Hexagonal Ti2SiC from first principles

Ti2SiC was built from Ti2SiGe (Pmn21; itself made from NiSi by substitution) by replacing Ge by C.

Method
Quantum ESPRESSO relaxed the cell in PBEsol, with GBRV 1.5 ultrasoft PBEsol pseudopotentials, cutoffs of 60 Ry for the orbitals and 480 Ry for the density, and Gaussian smearing of 0.1 eV. That geometry also served for r2SCAN (VASP).

Computing times, on virtual CPUs of a shared server
Method | k-points | One run
PBEsol (Quantum ESPRESSO) | 6×12×12 | 2.3 min on 2 CPUs
r2SCAN (VASP) | 6×12×12 | not given
One run is the wall time to compute the 4-atom cell from scratch, at fixed geometry with those k-points, plus any analysis of its bands, orbitals and charges, which differs between methods.

The density of states is a broadened average over interpolated bands, and can be 20% or more from the value at the Fermi level itself. The formation energy's elemental references include diamond-cubic C. The Fermi velocity is from interpolated bands, which at times puts it 10 to 20% too low.

Structure
The crystal is hexagonal (P-6m2). Its primitive cell in POSCAR format:
Ti2SiC
1.0
0 -6.62 0
1.4987 0 2.5958
-1.4987 0 2.5958
Si Ti C
1 2 1
Direct
0.5 0.0833 0.0833
0.8079 0.75 0.75
0.1921 0.75 0.75
0 0.4167 0.4167

Properties
Property | PBEsol | r2SCAN
Formation energy (eV/atom) | −0.569 | n/a
Volume per atom (Å³) | 12.88 | n/a
Density of states at E_F (states/eV per atom) | 0.37 | 0.34
Mean Fermi velocity (10⁵ m/s) | 4.1 | 4.5

It has no band gap in PBEsol, and the states at the Fermi level are mainly Ti d. The machine-learned potential SevenNet-l3i5 has no result, as it relaxes the parent to another structure.